Crystal record: EuPt2Se3 (P41212)

The starting structure is that of BaPt2S3 (P41212), with Ba replaced by Eu, and S replaced by Se.

Method
VASP relaxed the atoms and the lattice in PBE+U, with PBE PAW potentials (Se, Eu, Pt), a 520 eV cutoff, Gaussian smearing of 0.05 eV, U = 6 eV on Eu f and 3×3×2 k-points along the computed cell's own vectors. The spins are collinear and spin–orbit coupling is left out, so no moment has an orbital part. An atom's moment is the part within a sphere round it, so the atoms' moments needn't add up to the cell's. In a test, a search of spin orders like the one below ended with antiparallel spins for three in four known antiferromagnets, and with parallel ones for seven in eight ferromagnets.

Computing times, on virtual CPUs of a shared Intel Xeon server
Method | k-points | Work | Runs | Total CPU time
PBE+U (VASP) | 3×3×2 | 1 cell of 24 atoms, relaxed | 5 | 9.8 h
A total includes any relaxation, mostly from another method's geometry, and further runs for band edges, spin states, other properties or references, whose cells and meshes can differ.

The PBE+U formation energy is against the pure elements, each relaxed by the same method. It includes the fitted corrections of Wang et al. (2021) that the Materials Project uses: −0.472 eV for each Se. In a test on known compounds, such values lay typically 0.05 eV per atom from measured enthalpies, and over 0.18 in one case of ten. It doesn't show whether the crystal is stable against other compounds.

Structure
The crystal is tetragonal, P41212 (No. 92), with a = 7.074 Å, c = 12.848 Å. These and the sites are of the conventional cell, and the computed one has 24 atoms.

Element | Site | Position | Spin moment in PBE+U (μB)
Se | 8b | 0.3673, 0.2550, 0.2459 | −0.02
Se | 4a | 0.2516, 0.2516, 0 | 0.00
Eu | 4a | 0.6622, 0.6622, 0 | 6.75
Pt | 8b | 0.2441, 0.0055, 0.1275 | −0.01

Results
Net spin moment of the 24-atom cell: PBE+U gives 28.00 μB
Formation energy: PBE+U gives −1.031 eV/atom
Volume: PBE+U gives 26.79 Å³ per atom

In PBE+U the state given has parallel spins, and a gap at the computed k-points. Its spins started with sizes of 7 μB on Eu. The crystal was first relaxed from a start with parallel spins, and two other patterns of signs were then tried at that geometry. The first state is the one given. The nearest other had antiparallel spins that don't cancel, with a net moment of 14.00 μB for this cell, and lay within 1 meV per atom of Eu of it, above or below. So small a difference leaves the true order open. The relaxation kept the symmetry of the atoms and their starting spins. Any distortions of under 0.02 Å were then averaged out.